Relaxed structures: PuGaSn

In PuGaSn, every Pu atom was replaced by Y or La. Each began in the structure of PuGaSn, and the atoms and the lattice relaxed within its symmetry.

PuGaSn (P6/mmm), spin-polarized, unstable to distortion according to a learned potential, relaxed in PBEsol (VASP):
{"group": "P6/mmm", "cell": {"a": 4.878, "c": 6.427}, "sites": [["Ga", "2d", "1/3", "2/3", 0.5], ["Pu", "2e", 0, 0, 0.2611], ["Sn", "2c", "1/3", "2/3", 0]]}

PuGaSn (P6/mmm), spin-polarized, unstable to distortion according to a learned potential, relaxed in AM05 (VASP):
{"group": "P6/mmm", "cell": {"a": 4.87, "c": 6.418}, "sites": [["Ga", "2d", "1/3", "2/3", 0.5], ["Pu", "2e", 0, 0, 0.2608], ["Sn", "2c", "1/3", "2/3", 0]]}

YGaSn (P6/mmm), unstable to distortion according to a learned potential, relaxed in AM05 (VASP):
{"group": "P6/mmm", "cell": {"a": 4.831, "c": 6.803}, "sites": [["Ga", "2d", "1/3", "2/3", 0.5], ["Sn", "2c", "1/3", "2/3", 0], ["Y", "2e", 0, 0, 0.2555]]}

LaGaSn (P6/mmm), unstable to distortion according to a learned potential, relaxed in AM05 (VASP):
{"group": "P6/mmm", "cell": {"a": 4.636, "c": 8.342}, "sites": [["Ga", "2d", "1/3", "2/3", 0.5], ["La", "2e", 0, 0, 0.2577], ["Sn", "2c", "1/3", "2/3", 0]]}

YGaSn (P6/mmm), held on the lattice of PuGaSn, relaxed in PBEsol (VASP):
{"group": "P6/mmm", "cell": {"a": 4.878, "c": 6.426}, "sites": [["Ga", "2d", "1/3", "2/3", 0.5], ["Sn", "2c", "1/3", "2/3", 0], ["Y", "2e", 0, 0, 0.2549]]}

YGaSn (P6/mmm), held on the lattice of PuGaSn, relaxed in AM05 (VASP):
{"group": "P6/mmm", "cell": {"a": 4.87, "c": 6.418}, "sites": [["Ga", "2d", "1/3", "2/3", 0.5], ["Sn", "2c", "1/3", "2/3", 0], ["Y", "2e", 0, 0, 0.2548]]}
